Relaxed structures: TiCr3Al2C2

A uniaxial stress strained TiCr3Al2C2 along [11-20]. Positive strain is tensile. The atoms and the rest of the lattice relaxed, so that the only stress is the imposed one.

TiCr3Al2C2 (P3m1), +1% uniaxial strain along [11-20], relaxed in PBEsol (VASP):
{"group": "Cm", "cell": {"a": 4.956, "b": 2.895, "c": 12.789, "beta": 90.03}, "sites": [["Al", "2a", 0.0019, 0, 0.2458], ["Al", "2a", 0.1644, 0.5, 0.763], ["C", "2a", 0.3332, 0, 0.0037], ["C", "2a", 0.3336, 0, 0.488], ["Cr", "2a", 0.167, 0.5, 0.0846], ["Cr", "2a", 0.1673, 0.5, 0.4085], ["Cr", "2a", 0.4996, 0.5, 0.9229], ["Ti", "2a", 0.4996, 0.5, 0.5835]]}

TiCr3Al2C2 (P3m1), +2% uniaxial strain along [11-20], relaxed in PBEsol (VASP):
{"group": "Cm", "cell": {"a": 4.949, "b": 2.923, "c": 12.754, "beta": 90.06}, "sites": [["Al", "2a", 0.0037, 0, 0.2458], ["Al", "2a", 0.1622, 0.5, 0.763], ["C", "2a", 0.3331, 0, 0.0037], ["C", "2a", 0.3339, 0, 0.488], ["Cr", "2a", 0.1672, 0.5, 0.0845], ["Cr", "2a", 0.168, 0.5, 0.4086], ["Cr", "2a", 0.4992, 0.5, 0.9232], ["Ti", "2a", 0.4992, 0.5, 0.5833]]}

TiCr3Al2C2 (P3m1), +3% uniaxial strain along [11-20], relaxed in PBEsol (VASP):
{"group": "Cm", "cell": {"a": 4.942, "b": 2.952, "c": 12.719, "beta": 90.09}, "sites": [["Al", "2a", 0.0057, 0, 0.2458], ["Al", "2a", 0.16, 0.5, 0.7631], ["C", "2a", 0.333, 0, 0.0037], ["C", "2a", 0.3342, 0, 0.488], ["Cr", "2a", 0.1675, 0.5, 0.0844], ["Cr", "2a", 0.1686, 0.5, 0.4086], ["Cr", "2a", 0.4988, 0.5, 0.9234], ["Ti", "2a", 0.4988, 0.5, 0.5831]]}

TiCr3Al2C2 (P3m1), +3% uniaxial strain along [11-20], other dimensions held, relaxed in PBEsol (VASP):
{"group": "Cm", "cell": {"a": 4.964, "b": 2.952, "c": 12.824, "beta": 90.0}, "sites": [["Al", "2a", 0.0045, 0, 0.2457], ["Al", "2a", 0.1613, 0.5, 0.7633], ["C", "2a", 0.3331, 0, 0.0038], ["C", "2a", 0.3341, 0, 0.4879], ["Cr", "2a", 0.1671, 0.5, 0.0839], ["Cr", "2a", 0.1685, 0.5, 0.4091], ["Cr", "2a", 0.4992, 0.5, 0.9239], ["Ti", "2a", 0.4989, 0.5, 0.5825]]}
